Monoclinic Zr4Mg from first principles

This crystal was derived from Zr4Ag (C2/m) by replacing Ag by Li, then replacing Li by Mg.

VASP relaxed the cell in r2SCAN, with PBE PAW potentials (Mg, Zr_sv), a 520 eV cutoff, Gaussian smearing of 0.1 eV. A copy was also relaxed with PBEsol (VASP), the machine-learned potential PET-OMat-S and SOGGA (VASP).

Computing times, on virtual CPUs of a shared Intel Xeon server
Method | k-points | One run
r2SCAN (VASP) | 13×13×13 | 3.1 min on 16 CPUs
PBEsol (VASP) | 13×13×13 | 2.9 min on 6 CPUs
SOGGA (VASP) | 13×13×13 | 3.3 min on 6 CPUs
PET-OMat-S | n/a | under 1 s on 1 CPU
One run is the wall time to compute the 5-atom cell from scratch, at fixed geometry with those k-points, plus any analysis of its bands, orbitals and charges, which differs between methods.

SOGGA is a GGA for solids, which keeps the gradient expansion to second order. The density of states is a broadened average over interpolated bands, and can be 20% or more from the value at the Fermi level itself.

data_Zr4Mg
_symmetry_space_group_name_H-M 'C2/m'
_symmetry_Int_Tables_number 12
_cell_length_a 10.916
_cell_length_b 3.242
_cell_length_c 7.824
_cell_angle_alpha 90
_cell_angle_beta 123.82
_cell_angle_gamma 90
loop_
_atom_site_label
_atom_site_fract_x
_atom_site_fract_y
_atom_site_fract_z
Zr1 0.2043 0 0.7929
Zr2 0.5918 0 0.3941
Mg1 0 0 0

At 0 K, PET-OMat-S finds no imaginary vibration in a supercell of 80 atoms. In r2SCAN it is unstable against its elements.

Property | r2SCAN | PBEsol | PET-OMat-S | SOGGA
Formation energy (eV/atom) | 0.058 | 0.052 | 0.063 | 0.057
Volume per atom (Å³) | 23.00 | 22.08 | 22.99 | 21.99
Bulk modulus (GPa) | n/a | n/a | 67 | n/a
Density of states at E_F (states/eV per atom) | 1.04 | 1.13 | n/a | 1.12

It has no band gap in r2SCAN, and the states at the Fermi level are mainly Zr d.